Crystal record: GeGaSbS4 (R3m)

This crystal was built from GeBiSbTe4 (R3m; itself made from GeSb2Te4 by substitution) by replacing Te by S, then replacing Bi by Ga.

rev-vdW-DF2: plane-wave DFT (VASP), gave the structure

Computing times, on virtual CPUs of a shared server
Method | k-points | One run
rev-vdW-DF2 (VASP) | 10×10×10 | 2.6 min on 6 CPUs
r2SCAN+rVV10 (VASP) | 10×10×10 | 5.8 min on 6 CPUs
One run is the wall time to compute the 7-atom cell from scratch, at fixed geometry with those k-points, plus any analysis of its bands, orbitals and charges, which differs between methods.

The density of states is a broadened average over interpolated bands, and can be 20% or more from the value at the Fermi level itself. The orbitals' densities at the program's own Fermi level add up to more than the rev-vdW-DF2 density of states. Two such values in three are over 10% too low, and some by half. The formation energy's elemental references include the S8 molecule.

{"space_group": "R3m (No. 160, hexagonal axes)", "abc_angstrom": [3.723, 3.723, 37.481], "angles": [90, 90, 120], "sites": [["Ge", "3a", 0, 0, 0.4299], ["Sb", "3a", 0, 0, 0.5759], ["S", "3a", 0, 0, 0.1301], ["S", "3a", 0, 0, 0.8689], ["S", "3a", 0, 0, 0.2939], ["S", "3a", 0, 0, 0.6993], ["Ga", "3a", 0, 0, 0.002]]}

Formation energy (eV/atom): rev-vdW-DF2 gives −0.430
Volume per atom (Å³): rev-vdW-DF2 gives 21.42
Density of states at E_F (states/eV per atom): rev-vdW-DF2 gives 0.10

It has no band gap in rev-vdW-DF2. Local-orbital LDA in the program CP2K disagrees on the volume per atom, giving 19.67 Å³.